Relaxed structures: VMo3N4

One point defect at a time was put into VMo3N4: N vacancy (next to 6 Mo); Mo vacancy (site 1 of 2); B interstitial. The perfect cell has 32 atoms. Its lattice was held, and the atoms relaxed.

VMo3N4 (P-3m1), relaxed in r2SCAN (VASP):
{"group": "P-3m1", "cell": {"a": 2.835, "c": 11.151}, "sites": [["Mo", "1a", 0, 0, 0], ["Mo", "2c", 0, 0, 0.257], ["N", "2d", "1/3", "2/3", 0.6182], ["N", "2d", "1/3", "2/3", 0.8662], ["V", "1b", 0, 0, 0.5]]}

A neutral N vacancy (next to 6 Mo) in VMo3N4 (P-3m1), 32-atom cell, relaxed in r2SCAN (VASP):
{"group": "P3m1", "cell": {"a": 5.67, "c": 11.151}, "sites": [["Mo", "1c", "2/3", "1/3", 0.2555], ["Mo", "1c", "2/3", "1/3", 0.7428], ["Mo", "1c", "2/3", "1/3", 0.9972], ["Mo", "3d", 0.1658, 0.3316, 0.9997], ["Mo", "3d", 0.1658, 0.3317, 0.7444], ["Mo", "3d", 0.1663, 0.3326, 0.2565], ["N", "1a", 0, 0, 0.6231], ["N", "1b", "1/3", "2/3", 0.1314], ["N", "1b", "1/3", "2/3", 0.3811], ["N", "3d", 0.0014, 0.5007, 0.867], ["N", "3d", 0.3319, 0.166, 0.1324], ["N", "3d", 0.3336, 0.1668, 0.3822], ["N", "3d", 0.5013, 0.0027, 0.6182], ["V", "1c", "2/3", "1/3", 0.4994], ["V", "3d", 0.1732, 0.3463, 0.5002]]}

A neutral N vacancy (next to 6 Mo) in VMo3N4 (P-3m1), 32-atom cell, relaxed in PBEsol (Quantum ESPRESSO):
{"group": "P3m1", "cell": {"a": 5.63, "c": 11.074}, "sites": [["Mo", "1c", "2/3", "1/3", 0.2552], ["Mo", "1c", "2/3", "1/3", 0.743], ["Mo", "1c", "2/3", "1/3", 0.9974], ["Mo", "3d", 0.1664, 0.3327, 0.2563], ["Mo", "3d", 0.1666, 0.3331, 0.7444], ["Mo", "3d", 0.1672, 0.3345, 0.0002], ["N", "1a", 0, 0, 0.6235], ["N", "1b", "1/3", "2/3", 0.131], ["N", "1b", "1/3", "2/3", 0.382], ["N", "3d", 0.0013, 0.5006, 0.8679], ["N", "3d", 0.3316, 0.1658, 0.1311], ["N", "3d", 0.3335, 0.1667, 0.3818], ["N", "3d", 0.5009, 0.0018, 0.6184], ["V", "1c", "2/3", "1/3", 0.4993], ["V", "3d", 0.1681, 0.3361, 0.5003]]}

A neutral Mo vacancy (site 1 of 2) in VMo3N4 (P-3m1), 32-atom cell, relaxed in r2SCAN (VASP):
{"group": "P3m1", "cell": {"a": 5.67, "c": 11.151}, "sites": [["Mo", "1a", 0, 0, 0.0171], ["Mo", "1a", 0, 0, 0.7439], ["Mo", "3d", 0.0016, 0.5008, 0.2563], ["Mo", "3d", 0.5014, 0.0029, 0.7431], ["Mo", "3d", 0.5055, 0.011, 0.0017], ["N", "1b", "1/3", "2/3", 0.6219], ["N", "1b", "1/3", "2/3", 0.869], ["N", "1c", "2/3", "1/3", 0.1374], ["N", "1c", "2/3", "1/3", 0.3775], ["N", "3d", 0.1673, 0.3347, 0.1287], ["N", "3d", 0.1688, 0.3376, 0.3847], ["N", "3d", 0.3313, 0.1657, 0.6181], ["N", "3d", 0.3334, 0.1667, 0.8649], ["V", "1a", 0, 0, 0.4881], ["V", "3d", 0.0271, 0.5135, 0.4987]]}

A neutral B interstitial in VMo3N4 (P-3m1), 32-atom cell, relaxed in r2SCAN (VASP):
{"group": "P3m1", "cell": {"a": 5.67, "c": 11.151}, "sites": [["B", "1a", 0, 0, 0.3918], ["Mo", "1c", "2/3", "1/3", 0.0025], ["Mo", "1c", "2/3", "1/3", 0.2598], ["Mo", "1c", "2/3", "1/3", 0.7491], ["Mo", "3d", 0.1629, 0.3258, 0.0008], ["Mo", "3d", 0.1669, 0.3337, 0.7482], ["Mo", "3d", 0.1739, 0.3478, 0.2505], ["N", "1a", 0, 0, 0.6279], ["N", "1a", 0, 0, 0.8692], ["N", "1b", "1/3", "2/3", 0.123], ["N", "1b", "1/3", "2/3", 0.3799], ["N", "3d", 0.0011, 0.5006, 0.8703], ["N", "3d", 0.3149, 0.1574, 0.3941], ["N", "3d", 0.3387, 0.1694, 0.1329], ["N", "3d", 0.5015, 0.0029, 0.6256], ["V", "1c", "2/3", "1/3", 0.5032], ["V", "3d", 0.185, 0.37, 0.5089]]}

A neutral B interstitial in VMo3N4 (P-3m1), 32-atom cell, relaxed in PBEsol (Quantum ESPRESSO):
{"group": "P3m1", "cell": {"a": 5.63, "c": 11.074}, "sites": [["B", "1a", 0, 0, 0.3927], ["Mo", "1c", "2/3", "1/3", 0.0028], ["Mo", "1c", "2/3", "1/3", 0.2596], ["Mo", "1c", "2/3", "1/3", 0.7492], ["Mo", "3d", 0.1645, 0.329, 0.0009], ["Mo", "3d", 0.1669, 0.3337, 0.7482], ["Mo", "3d", 0.1728, 0.3456, 0.2514], ["N", "1a", 0, 0, 0.6272], ["N", "1a", 0, 0, 0.8705], ["N", "1b", "1/3", "2/3", 0.1245], ["N", "1b", "1/3", "2/3", 0.3817], ["N", "3d", 0.0011, 0.5006, 0.871], ["N", "3d", 0.3205, 0.1602, 0.3922], ["N", "3d", 0.3384, 0.1692, 0.1321], ["N", "3d", 0.5013, 0.0025, 0.6251], ["V", "1c", "2/3", "1/3", 0.5039], ["V", "3d", 0.1821, 0.3642, 0.5086]]}
